Relaxed structures: La3Pt4Ge4

One point defect at a time was put into La3Pt4Ge4: Ge vacancy (3-fold site); Ge vacancy (5-fold site); La vacancy (12-fold site). The perfect cell has 33 atoms. Its lattice was held, and the atoms relaxed.

A neutral Ge vacancy (3-fold site) in La3Pt4Ge4 (Immm), 33-atom cell, relaxed in r2SCAN:
32
Lattice="4.3162 4.3661 0 8.6324 -4.3661 0 2.1581 2.1831 -12.4942" pbc="T T T"
La 6.525 2.18 -12.491
La 10.79 2.183 -12.481
La 15.056 2.186 -12.491
Ge 8.632 0 -11.344
Ge 4.358 4.349 -11.207
Ge 8.591 4.383 -11.207
Pt 4.316 2.183 -10.055
Pt 8.641 2.171 -10.065
Pt 12.94 2.195 -10.065
La 6.507 0.014 -8.86
La 10.758 -0.014 -8.86
La 6.474 4.366 -8.799
Ge 8.625 -2.245 -7.59
Ge 4.316 2.183 -7.586
Ge 8.64 2.245 -7.59
Pt 10.79 2.183 -6.378
Pt 10.723 -2.098 -6.252
Pt 6.542 2.098 -6.252
Pt 8.632 0 -6.189
Pt 4.238 0.102 -6.181
Pt 4.395 4.264 -6.181
Ge 6.431 -0.086 -4.961
Ge 10.834 0.086 -4.961
Ge 6.474 4.366 -4.88
La 8.588 -2.185 -3.648
La 4.316 2.183 -3.626
La 8.677 2.185 -3.648
Pt 6.484 0.043 -2.502
Pt 10.781 -0.043 -2.502
Pt 2.158 0 -2.402
Ge 10.71 -2.186 -1.204
Ge 6.555 2.186 -1.204

A neutral Ge vacancy (3-fold site) in La3Pt4Ge4 (Immm), 33-atom cell, relaxed in PBEsol:
32
Lattice="4.1771 4.3303 0 8.3543 -4.3303 0 2.0886 2.1651 -12.5932" pbc="T T T"
La 10.443 2.165 -12.591
Ge 8.354 0 -11.456
Ge 4.228 4.315 -11.324
Ge 8.304 4.345 -11.324
Pt 8.359 2.151 -10.167
Pt 12.527 2.179 -10.167
Pt 4.177 2.165 -10.14
La 6.283 0.003 -8.945
La 10.426 -0.003 -8.945
La 6.266 4.33 -8.887
Ge 8.359 -2.188 -7.693
Ge 4.177 2.165 -7.66
Ge 8.35 2.188 -7.693
Pt 10.443 2.165 -6.377
Pt 10.408 -2.119 -6.27
Pt 4.146 0.033 -6.266
Pt 8.354 0 -6.283
Pt 6.3 2.119 -6.27
Pt 4.208 4.297 -6.266
Ge 6.25 -0.068 -4.938
Ge 10.459 0.068 -4.938
Ge 6.266 4.33 -4.899
La 4.177 2.165 -3.656
La 8.334 -2.161 -3.646
La 8.375 2.161 -3.646
Pt 6.282 -0.006 -2.472
Pt 10.427 0.006 -2.472
Pt 2.089 0 -2.417
Ge 10.416 -2.158 -1.207
Ge 6.293 2.158 -1.207
La 4.216 -0.014 -0.012
La 12.493 0.014 -0.012

A neutral Ge vacancy (5-fold site) in La3Pt4Ge4 (Immm), 33-atom cell, relaxed in r2SCAN:
32
Lattice="4.3162 4.3661 0 8.6324 -4.3661 0 2.1581 2.1831 -12.4942" pbc="T T T"
La 6.463 2.197 -12.49
La 10.795 2.196 -12.47
La 15.082 2.174 -12.462
Ge 8.602 0.079 -11.178
Ge 4.333 4.271 -11.176
Ge 8.632 4.386 -11.209
Pt 12.948 2.176 -10.227
Pt 8.654 2.226 -9.993
Pt 4.226 2.152 -9.911
La 6.454 -0.013 -8.785
La 10.806 0.021 -8.746
La 6.433 4.363 -8.735
Ge 8.656 2.118 -7.522
Ge 4.153 2.112 -7.404
Pt 10.454 -2.107 -6.364
Pt 10.973 2.178 -6.298
Pt 6.397 2.251 -6.274
Pt 8.547 -0.044 -6.225
Pt 12.937 0.1 -6.23
Pt 4.473 -0.186 -6.139
Ge 10.741 0.017 -5.002
Ge 6.564 4.446 -5.016
Ge 6.505 0.054 -4.845
La 4.295 2.247 -3.745
La 8.641 2.192 -3.687
La 8.634 -2.198 -3.649
Pt 2.153 0.024 -2.497
Pt 10.803 0.001 -2.521
Pt 6.496 0 -2.382
Ge 6.43 2.214 -1.26
Ge 6.473 -2.203 -1.233
Ge 10.769 -2.171 -1.246

A neutral Ge vacancy (5-fold site) in La3Pt4Ge4 (Immm), 33-atom cell, relaxed in PBEsol:
32
Lattice="4.1771 4.3303 0 8.3543 -4.3303 0 2.0886 2.1651 -12.5932" pbc="T T T"
La 6.255 2.173 -12.586
La 10.456 2.18 -12.555
La 14.595 2.151 -12.547
Ge 8.32 0.058 -11.298
Ge 4.177 4.253 -11.297
Ge 8.348 4.354 -11.315
Pt 12.567 2.158 -10.25
Pt 8.378 2.198 -10.11
Pt 4.098 2.145 -10.014
La 6.27 -0.003 -8.87
La 10.455 0.023 -8.849
La 6.199 4.312 -8.807
Ge 8.41 2.153 -7.643
Ge 4.001 2.067 -7.508
Pt 10.066 -2.052 -6.423
Pt 12.511 0.006 -6.305
Pt 8.258 0.057 -6.292
Pt 10.651 2.138 -6.331
Pt 6.218 2.202 -6.305
Pt 4.322 -0.148 -6.228
Ge 10.38 0.017 -4.982
Ge 6.33 4.426 -5.043
Ge 6.293 0.015 -4.84
La 4.166 2.208 -3.759
La 8.357 -2.185 -3.674
La 8.358 2.205 -3.699
Pt 2.069 0.017 -2.518
Pt 10.448 -0.008 -2.504
Pt 6.298 0.001 -2.381
Ge 6.28 -2.188 -1.226
Ge 10.433 -2.164 -1.238
Ge 6.227 2.196 -1.242

A neutral La vacancy (12-fold site) in La3Pt4Ge4 (Immm), 33-atom cell, relaxed in r2SCAN:
{"group": "C2/m", "cell": {"a": 6.139, "b": 24.988, "c": 9.674, "beta": 107.84}, "sites": [["Ge", "4g", 0, 0.4511, 0], ["Ge", "4h", 0, 0.3041, 0.5], ["Ge", "8j", 0.1613, 0.0497, 0.3347], ["Ge", "8j", 0.1661, 0.1967, 0.8335], ["La", "4h", 0, 0.1473, 0.5], ["La", "4i", 0.1696, 0.5, 0.3297], ["La", "8j", 0.1695, 0.354, 0.8338], ["Pt", "4g", 0, 0.2477, 0], ["Pt", "4h", 0, 0.4036, 0.5], ["Pt", "8j", 0.1665, 0.253, 0.3333], ["Pt", "8j", 0.1697, 0.098, 0.8335]]}

A neutral La vacancy (12-fold site) in La3Pt4Ge4 (Immm), 33-atom cell, relaxed in PBEsol:
{"group": "C2/m", "cell": {"a": 6.017, "b": 25.186, "c": 9.41, "beta": 106.57}, "sites": [["Ge", "4g", 0, 0.4514, 0], ["Ge", "4h", 0, 0.3059, 0.5], ["Ge", "8j", 0.1614, 0.0491, 0.3316], ["Ge", "8j", 0.1659, 0.1954, 0.833], ["La", "4h", 0, 0.1465, 0.5], ["La", "4i", 0.1712, 0.5, 0.3303], ["La", "8j", 0.1688, 0.3541, 0.8337], ["Pt", "4g", 0, 0.2491, 0], ["Pt", "4h", 0, 0.4045, 0.5], ["Pt", "8j", 0.1671, 0.2512, 0.3342], ["Pt", "8j", 0.17, 0.0977, 0.8338]]}
